Relaxed structures: Ta5MoN6

In Ta5MoN6, every Mo atom was replaced by Ti or Nb. Each began in the structure of Ta5MoN6, and the atoms and the lattice relaxed within its symmetry.

Ta5MoN6 (Imm2), relaxed in PBEsol (our DFT code):
{"group": "Imm2", "cell": {"a": 5.76, "b": 8.956, "c": 5.173}, "sites": [["Mo", "2a", 0, 0, 0.9989], ["N", "2a", 0, 0, 0.3886], ["N", "2b", 0, 0.5, 0.8934], ["N", "4d", 0, 0.1955, 0.8046], ["N", "4d", 0, 0.3045, 0.3044], ["Ta", "2b", 0, 0.5, 0.5012], ["Ta", "8e", 0.2491, 0.1666, 0.5]]}

Ta5MoN6 (Imm2), relaxed in LAK (VASP):
{"group": "Imm2", "cell": {"a": 5.842, "b": 9.077, "c": 5.244}, "sites": [["Mo", "2a", 0, 0, 0.9991], ["N", "2a", 0, 0, 0.3892], ["N", "2b", 0, 0.5, 0.8917], ["N", "4d", 0, 0.1959, 0.8044], ["N", "4d", 0, 0.3055, 0.305], ["Ta", "2b", 0, 0.5, 0.5014], ["Ta", "8e", 0.2488, 0.1666, 0.4999]]}

Ta5TiN6 (Imm2), relaxed in PBEsol (our DFT code):
{"group": "Imm2", "cell": {"a": 5.785, "b": 8.923, "c": 5.153}, "sites": [["N", "2a", 0, 0, 0.3868], ["N", "2b", 0, 0.5, 0.8919], ["N", "4d", 0, 0.1935, 0.8066], ["N", "4d", 0, 0.3043, 0.3039], ["Ta", "2b", 0, 0.5, 0.5007], ["Ta", "8e", 0.2492, 0.1668, 0.4999], ["Ti", "2a", 0, 0, 0.9997]]}

Ta5TiN6 (Imm2), relaxed in LAK (VASP):
{"group": "Imm2", "cell": {"a": 5.873, "b": 9.041, "c": 5.22}, "sites": [["N", "2a", 0, 0, 0.3863], ["N", "2b", 0, 0.5, 0.8902], ["N", "4d", 0, 0.1934, 0.8069], ["N", "4d", 0, 0.3052, 0.3048], ["Ta", "2b", 0, 0.5, 0.5006], ["Ta", "8e", 0.2492, 0.1667, 0.5], ["Ti", "2a", 0, 0, 0.9993]]}

Ta5NbN6 (Imm2), relaxed in r2SCAN (our DFT code):
{"group": "Imm2", "cell": {"a": 5.815, "b": 9.014, "c": 5.204}, "sites": [["N", "2a", 0, 0, 0.3948], ["N", "2b", 0, 0.5, 0.8927], ["N", "4d", 0, 0.1977, 0.8027], ["N", "4d", 0, 0.3041, 0.3036], ["Nb", "2a", 0, 0, 0.9997], ["Ta", "2b", 0, 0.5, 0.5004], ["Ta", "8e", 0.2496, 0.1667, 0.4999]]}

Ta5NbN6 (Imm2), relaxed in PBEsol (our DFT code):
{"group": "Imm2", "cell": {"a": 5.788, "b": 8.973, "c": 5.18}, "sites": [["N", "2a", 0, 0, 0.3952], ["N", "2b", 0, 0.5, 0.8937], ["N", "4d", 0, 0.1979, 0.8024], ["N", "4d", 0, 0.3036, 0.3031], ["Nb", "2a", 0, 0, 0.9997], ["Ta", "2b", 0, 0.5, 0.5005], ["Ta", "8e", 0.2496, 0.1667, 0.4999]]}

Ta5NbN6 (Imm2), relaxed in LAK (VASP):
{"group": "Imm2", "cell": {"a": 5.877, "b": 9.086, "c": 5.246}, "sites": [["N", "2a", 0, 0, 0.3942], ["N", "2b", 0, 0.5, 0.8922], ["N", "4d", 0, 0.1973, 0.803], ["N", "4d", 0, 0.3043, 0.3038], ["Nb", "2a", 0, 0, 0.9998], ["Ta", "2b", 0, 0.5, 0.5004], ["Ta", "8e", 0.2496, 0.1667, 0.5]]}
